Trigonal AuTaBr6 from first principles

This crystal was modelled from AuTaF6 (R-3) by replacing F by Br.

How was it computed?
The geometry is from r2SCAN (VASP, 520 eV cutoff) under symmetry constraints. Single-point runs followed with the hybrid HSE06 (VASP). Values from PBEsol (VASP) follow a separate relaxation.

Computing times, on virtual CPUs of a shared Intel Xeon server
Method | k-points | One run
r2SCAN (VASP) | 5×5×5 | not given
r2SCAN (GPAW) | 5×5×5 | 6.1 min on 8 CPUs
PBEsol (VASP) | 5×5×5 | not given
rSCAN (VASP) | 5×5×5 | not given
TASK (VASP) | 5×5×5 | not given
PBE0 (VASP) | 3×3×3 | not given
HSE06 (VASP) | 6×6×6 | not given
One run is the wall time to compute the 8-atom cell from scratch, at fixed geometry with those k-points, plus any analysis of its bands, orbitals and charges, which differs between methods. HSE06 (VASP) takes its exact exchange from every second k-point along each axis. Semilocal runs correct the energies, forces and stresses of PBE0 (VASP) for a coarse k-mesh, and a single run's time leaves them out.

A machine-learned potential finds that this structure, once disturbed, distorts and gains at least 87 meV per atom. The formation energy's elemental references include the Br2 molecule.

Where are the atoms?
The crystal is trigonal (R-3). Its primitive cell in fractional coordinates:
a, b, c = 7.185, 7.185, 7.185 Å; α, β, γ = 55.01°, 55.01°, 55.01°
Br 0.7266 0.1026 0.4327
Br 0.2734 0.8974 0.5673
Br 0.1026 0.4327 0.7266
Br 0.8974 0.5673 0.2734
Br 0.4327 0.7266 0.1026
Br 0.5673 0.2734 0.8974
Ta 0.5 0.5 0.5
Au 0 0 0

Ta has 6 Br at 2.53 Å; Au has 6 Br at 2.83 Å.

What does the calculation predict?
Property | Method and value
Band gap (eV) | r2SCAN gives 1.02, HSE06 gives 1.65, PBEsol gives 0.74
Formation energy (eV/atom) | r2SCAN gives −0.880, PBEsol gives −0.769
Volume per atom (Å³) | r2SCAN gives 28.97, PBEsol gives 27.46
Harmonic-mean electron mass (m_e) | r2SCAN gives 0.802, PBEsol gives 0.892
Harmonic-mean hole mass (m_e) | PBEsol gives 0.53

In r2SCAN the valence edge is mainly Au d and Br p. PBE0 typically makes a semiconductor's gap 0.5 eV too wide. The hybrid PBE0 in the program VASP disagrees on the band gap, giving 2.33 eV.

What is known of its stability?
At 0 K, the machine-learned potential SevenNet-0 finds it unstable against strain.